Monoclinic NS3F from first principles

This crystal was modelled from PS3F (Pc) by replacing P by N.

The geometry is from HSE06+D3 (VASP, 520 eV cutoff) under symmetry constraints. Single-point runs followed with GLLB-SC (GPAW). Values from r2SCAN+D3(BJ) (VASP) and the machine-learned potential PET-MAD-S 1.6+D3(BJ) follow a separate relaxation.

Computing times, on virtual CPUs of a shared Intel Xeon server
Method | k-points | One run
HSE06+D3 (VASP) | 3×3×3 | not given
r2SCAN+D3(BJ) (VASP) | 5×4×5 | not given
GLLB-SC (GPAW) | 5×4×5 | 6.4 min on 2 CPUs
r2SCANh (VASP) | 3×2×3 | not given
PET-MAD-S 1.6+D3(BJ) | n/a | under 1 s on 1 CPU
One run is the wall time to compute the 10-atom cell from scratch, at fixed geometry with those k-points, plus any analysis of its bands, orbitals and charges, which differs between methods. Semilocal runs correct the energies, forces and stresses of HSE06+D3 (VASP) for a coarse k-mesh, and a single run's time leaves them out.

An atom moved by 1.4 Å as the cell relaxed, so its bonds may not be those that it was built with. The cell's proportions changed by 56% as it relaxed. The formation energy's elemental references include the S8 molecule. HSE06+D3 (VASP): In tests on layered crystals, this functional mostly had a layer's own lattice within 1%, but put the layers 2 to 3% too far apart. The HSE06+D3 k-mesh is coarse, which can put its gap about 0.05 eV off.

data_NS3F
_symmetry_space_group_name_H-M 'Pc'
_symmetry_Int_Tables_number 7
_cell_length_a 5.365
_cell_length_b 6.345
_cell_length_c 7.802
_cell_angle_alpha 90
_cell_angle_beta 127.39
_cell_angle_gamma 90
loop_
_atom_site_label
_atom_site_fract_x
_atom_site_fract_y
_atom_site_fract_z
F1 0.3367 0.713 0.362
N1 0.9956 0.1414 0.9642
S1 0.9726 0.1181 0.4123
S2 0.7087 0.2295 0.4883
S3 0.013 0.6886 0.3372

Property | HSE06+D3 | r2SCAN+D3(BJ) | PET-MAD-S 1.6+D3(BJ) | GLLB-SC
Band gap (eV) | 3.15 | 2.07 | n/a | 3.56
Formation energy (eV/atom) | n/a | −0.203 | −0.186 | n/a
Volume per atom (Å³) | 21.10 | 19.50 | 20.28 | n/a
Harmonic-mean electron mass (m_e) | 1.310 | 1.209 | n/a | n/a

In HSE06+D3 the gap is nearly direct.

At 0 K, PET-MAD-S 1.6+D3(BJ) finds a vibration that is very soft or unstable.